Relaxed structures: RuCo2Ag

One point defect at a time was put into RuCo2Ag: Ag vacancy; N interstitial. The perfect cell has 36 atoms. Its lattice was held, and the atoms relaxed.

RuCo2Ag (P3m1), spin-polarized, relaxed in PBEsol:
{"group": "P3m1", "cell": {"a": 2.633, "c": 8.543}, "sites": [["Ag", "1c", "2/3", "1/3", 0.8842], ["Co", "1a", 0, 0, 0.1505], ["Co", "1c", "2/3", "1/3", 0.3677], ["Ru", "1a", 0, 0, 0.5975]]}

A neutral Ag vacancy in RuCo2Ag (P3m1), 36-atom cell, spin-polarized, relaxed in PBEsol:
{"group": "R3m", "cell": {"a": 7.898, "c": 25.63}, "sites": [["Ag", "3a", 0, 0, 0.406], ["Ag", "3a", 0, 0, 0.7393], ["Ag", "18c", 0.0084, 0.3417, 0.7392], ["Co", "3a", 0, 0, 0.2343], ["Co", "3a", 0, 0, 0.5665], ["Co", "3a", 0, 0, 0.9], ["Co", "9b", 0.1091, 0.2182, 0.1612], ["Co", "9b", 0.1095, 0.5548, 0.1608], ["Co", "9b", 0.1096, 0.5548, 0.4944], ["Co", "18c", 0.0003, 0.3336, 0.9003], ["Ru", "9b", 0.11, 0.22, 0.9769], ["Ru", "9b", 0.1106, 0.5553, 0.9776], ["Ru", "9b", 0.1106, 0.5553, 0.3105]]}

A neutral N interstitial in RuCo2Ag (P3m1), 36-atom cell, spin-polarized, relaxed in PBEsol:
{"group": "R3m", "cell": {"a": 7.898, "c": 25.63}, "sites": [["Ag", "3a", 0, 0, 0.0665], ["Ag", "3a", 0, 0, 0.4031], ["Ag", "3a", 0, 0, 0.7365], ["Ag", "18c", 0.0006, 0.3335, 0.4032], ["Co", "3a", 0, 0, 0.2299], ["Co", "3a", 0, 0, 0.5651], ["Co", "3a", 0, 0, 0.8994], ["Co", "9b", 0.0782, 0.5391, 0.8257], ["Co", "9b", 0.1063, 0.2126, 0.8262], ["Co", "9b", 0.1111, 0.5555, 0.1587], ["Co", "18c", 0.0058, 0.3349, 0.5652], ["N", "3a", 0, 0, 0.1574], ["Ru", "9b", 0.1099, 0.555, 0.6416], ["Ru", "9b", 0.1107, 0.2215, 0.3071], ["Ru", "9b", 0.111, 0.5555, 0.3085]]}
